Relaxed structures: In2Ga2PSb3

Biaxial strain was applied to In2Ga2PSb3 in the (001) plane. Positive strain is tensile. Indices refer to the conventional cell of the ordered crystal (Amm2). The atoms and the rest of the lattice relaxed, so that the only stress is the imposed one.

In2Ga2PSb3 (Amm2), relaxed in PBE+D3 (GPAW):
{"group": "Amm2", "cell": {"a": 4.388, "b": 8.734, "c": 12.435}, "sites": [["Ga", "4d", 0, 0.234, 0.256], ["In", "2b", 0.5, 0, 0.4872], ["In", "2b", 0.5, 0, 0.9997], ["P", "2a", 0, 0, 0.3678], ["Sb", "2a", 0, 0, 0.865], ["Sb", "4e", 0.5, 0.2495, 0.6341]]}

In2Ga2PSb3 (Amm2), relaxed in r2SCAN+D3(BJ) (VASP):
{"group": "Amm2", "cell": {"a": 4.351, "b": 8.658, "c": 12.368}, "sites": [["Ga", "4d", 0, 0.2335, 0.2563], ["In", "2b", 0.5, 0, 0.0001], ["In", "2b", 0.5, 0, 0.4866], ["P", "2a", 0, 0, 0.3663], ["Sb", "2a", 0, 0, 0.8648], ["Sb", "4e", 0.5, 0.2492, 0.6348]]}

In2Ga2PSb3 (Amm2), relaxed in PBE (CP2K):
{"group": "Amm2", "cell": {"a": 4.446, "b": 8.841, "c": 12.621}, "sites": [["Ga", "4d", 0, 0.2332, 0.2558], ["In", "2b", 0.5, 0, 0.0001], ["In", "2b", 0.5, 0, 0.487], ["P", "2a", 0, 0, 0.3667], ["Sb", "2a", 0, 0, 0.8655], ["Sb", "4e", 0.5, 0.2498, 0.6345]]}

In2Ga2PSb3 (Amm2), +0.8% biaxial strain in the (001) plane, relaxed in PBEsol (VASP):
{"group": "Amm2", "cell": {"a": 4.391, "b": 8.736, "c": 12.258}, "sites": [["Ga", "4d", 0, 0.2323, 0.2564], ["In", "2b", 0.5, 0, 0.4877], ["In", "2b", 0.5, 0, 0.9989], ["P", "2a", 0, 0, 0.3676], ["Sb", "2a", 0, 0, 0.8635], ["Sb", "4e", 0.5, 0.2497, 0.1348]]}

In2Ga2PSb3 (Amm2), +0.8% biaxial strain in the (001) plane, relaxed in PBE+D3 (GPAW):
{"group": "Amm2", "cell": {"a": 4.423, "b": 8.805, "c": 12.331}, "sites": [["Ga", "4d", 0, 0.2337, 0.256], ["In", "2b", 0.5, 0, 0.4876], ["In", "2b", 0.5, 0, 0.9992], ["P", "2a", 0, 0, 0.3682], ["Sb", "2a", 0, 0, 0.8646], ["Sb", "4e", 0.5, 0.2499, 0.1342]]}

In2Ga2PSb3 (Amm2), +0.8% biaxial strain in the (001) plane, relaxed in PBE (CP2K):
{"group": "Amm2", "cell": {"a": 4.482, "b": 8.912, "c": 12.524}, "sites": [["Ga", "4d", 0, 0.233, 0.2558], ["In", "2b", 0.5, 0, 0.4873], ["In", "2b", 0.5, 0, 0.9999], ["P", "2a", 0, 0, 0.3669], ["Sb", "2a", 0, 0, 0.8653], ["Sb", "4e", 0.5, 0.2498, 0.1345]]}

In2Ga2PSb3 (Amm2), +1.6% biaxial strain in the (001) plane, relaxed in PBEsol (VASP):
{"group": "Amm2", "cell": {"a": 4.426, "b": 8.805, "c": 12.149}, "sites": [["Ga", "4d", 0, 0.2319, 0.2565], ["In", "2b", 0.5, 0, 0.4881], ["In", "2b", 0.5, 0, 0.9984], ["P", "2a", 0, 0, 0.368], ["Sb", "2a", 0, 0, 0.8631], ["Sb", "4e", 0.5, 0.2493, 0.1347]]}

In2Ga2PSb3 (Amm2), +1.6% biaxial strain in the (001) plane, relaxed in PBE+D3 (GPAW):
{"group": "Amm2", "cell": {"a": 4.458, "b": 8.875, "c": 12.221}, "sites": [["Ga", "4d", 0, 0.2332, 0.2561], ["In", "2b", 0.5, 0, 0.4881], ["In", "2b", 0.5, 0, 0.9986], ["P", "2a", 0, 0, 0.3687], ["Sb", "2a", 0, 0, 0.8642], ["Sb", "4e", 0.5, 0.2493, 0.1342]]}

In2Ga2PSb3 (Amm2), +1.6% biaxial strain in the (001) plane, relaxed in PBE (CP2K):
{"group": "Amm2", "cell": {"a": 4.518, "b": 8.982, "c": 12.418}, "sites": [["Ga", "4d", 0, 0.232, 0.2563], ["In", "2b", 0.5, 0, 0.488], ["In", "2b", 0.5, 0, 0.9988], ["P", "2a", 0, 0, 0.3676], ["Sb", "2a", 0, 0, 0.8643], ["Sb", "4e", 0.5, 0.2489, 0.1343]]}

In2Ga2PSb3 (Amm2), +2.4% biaxial strain in the (001) plane, relaxed in PBEsol (VASP):
{"group": "Amm2", "cell": {"a": 4.461, "b": 8.875, "c": 12.041}, "sites": [["Ga", "4d", 0, 0.2314, 0.2566], ["In", "2b", 0.5, 0, 0.4886], ["In", "2b", 0.5, 0, 0.9978], ["P", "2a", 0, 0, 0.3685], ["Sb", "2a", 0, 0, 0.8625], ["Sb", "4e", 0.5, 0.2486, 0.1348]]}

In2Ga2PSb3 (Amm2), +2.4% biaxial strain in the (001) plane, relaxed in PBE+D3 (GPAW):
{"group": "Amm2", "cell": {"a": 4.493, "b": 8.945, "c": 12.112}, "sites": [["Ga", "4d", 0, 0.2328, 0.2561], ["In", "2b", 0.5, 0, 0.4886], ["In", "2b", 0.5, 0, 0.998], ["P", "2a", 0, 0, 0.3691], ["Sb", "2a", 0, 0, 0.8637], ["Sb", "4e", 0.5, 0.2487, 0.1342]]}

In2Ga2PSb3 (Amm2), +2.4% biaxial strain in the (001) plane, relaxed in r2SCAN+D3(BJ) (VASP):
{"group": "Amm2", "cell": {"a": 4.455, "b": 8.865, "c": 12.068}, "sites": [["Ga", "4d", 0, 0.232, 0.2565], ["In", "2b", 0.5, 0, 0.4883], ["In", "2b", 0.5, 0, 0.998], ["P", "2a", 0, 0, 0.3679], ["Sb", "2a", 0, 0, 0.8632], ["Sb", "4e", 0.5, 0.2487, 0.1348]]}

In2Ga2PSb3 (Amm2), +2.4% biaxial strain in the (001) plane, relaxed in PBE (CP2K):
{"group": "Amm2", "cell": {"a": 4.553, "b": 9.053, "c": 12.318}, "sites": [["Ga", "4d", 0, 0.2308, 0.2567], ["In", "2b", 0.5, 0, 0.4889], ["In", "2b", 0.5, 0, 0.9974], ["P", "2a", 0, 0, 0.3685], ["Sb", "2a", 0, 0, 0.8632], ["Sb", "4e", 0.5, 0.2478, 0.1343]]}

In2Ga2PSb3 (Amm2), +2.4% biaxial strain in the (001) plane, other dimensions held, relaxed in PBEsol (VASP):
{"group": "Amm2", "cell": {"a": 4.461, "b": 8.875, "c": 12.36}, "sites": [["Ga", "4d", 0, 0.2324, 0.2564], ["In", "2b", 0.5, 0, 0.488], ["In", "2b", 0.5, 0, 0.9988], ["P", "2a", 0, 0, 0.3674], ["Sb", "2a", 0, 0, 0.8642], ["Sb", "4e", 0.5, 0.2491, 0.1345]]}

In2Ga2PSb3 (Amm2), +2.4% biaxial strain in the (001) plane, other dimensions held, relaxed in PBE+D3 (GPAW):
{"group": "Amm2", "cell": {"a": 4.493, "b": 8.945, "c": 12.435}, "sites": [["Ga", "4d", 0, 0.2338, 0.2559], ["In", "2b", 0.5, 0, 0.488], ["In", "2b", 0.5, 0, 0.999], ["P", "2a", 0, 0, 0.368], ["Sb", "2a", 0, 0, 0.8651], ["Sb", "4e", 0.5, 0.2492, 0.134]]}

In2Ga2PSb3 (Amm2), +2.4% biaxial strain in the (001) plane, other dimensions held, relaxed in PBE (CP2K):
{"group": "Amm2", "cell": {"a": 4.553, "b": 9.053, "c": 12.621}, "sites": [["Ga", "4d", 0, 0.2331, 0.2555], ["In", "2b", 0.5, 0, 0.4877], ["In", "2b", 0.5, 0, 0], ["P", "2a", 0, 0, 0.3668], ["Sb", "2a", 0, 0, 0.8659], ["Sb", "4e", 0.5, 0.2493, 0.1343]]}
